Computed properties of HfMoTiC (P-6m2)

HfMoTiC was built from HfMoAlC (P-6m2; itself made from Nb2AlC by substitution) by replacing Al by Ti.

Structure relaxed by PBEsol in a DFT program. Relaxed separately: the machine-learned potential PET-MAD-S 1.6 and r2SCAN.

Computing times, on virtual CPUs of a shared Intel Xeon (Granite Rapids) server
Method | k-points | One run
PBEsol | 13×13×3 | 96 s on 1 CPU
r2SCAN | 13×13×3 | 61 s on 1 CPU
PET-MAD-S 1.6 | n/a | under 1 s on 1 CPU
One run is the wall time to compute the 8-atom cell from scratch, at fixed geometry with those k-points, plus any analysis of its bands, orbitals and charges, which differs between methods.

A machine-learned potential finds that this structure, once disturbed, distorts and gains at least 30 meV per atom. The density of states is a broadened average over interpolated bands, and can be 20% or more from the value at the Fermi level itself. The formation energy's elemental references include diamond-cubic C.

The crystal is hexagonal, P-6m2 (No. 187), with a = 3.070 Å, c = 14.509 Å. Its sites are C 2g (0, 0, 0.2362); Ti 1d (1/3, 2/3, 1/2), 1e (2/3, 1/3, 0); Mo 2h (1/3, 2/3, 0.1570); Hf 2i (2/3, 1/3, 0.3302).

At 0 K, PBEsol finds it unstable, with imaginary vibration at the zone centre (down to 85i cm⁻¹).

Formation energy (eV/atom): PBEsol gives −0.241, PET-MAD-S 1.6 gives −0.318, r2SCAN gives −0.266
Volume per atom (Å³): PBEsol gives 14.80, PET-MAD-S 1.6 gives 14.98, r2SCAN gives 15.17
Density of states at E_F (states/eV per atom): PBEsol gives 1.12, r2SCAN gives 0.99
Highest phonon at Γ (cm⁻¹): PBEsol gives 622, PET-MAD-S 1.6 gives 622, r2SCAN gives 600

It has no band gap in PBEsol, and the states at the Fermi level are mainly Ti d and Mo d.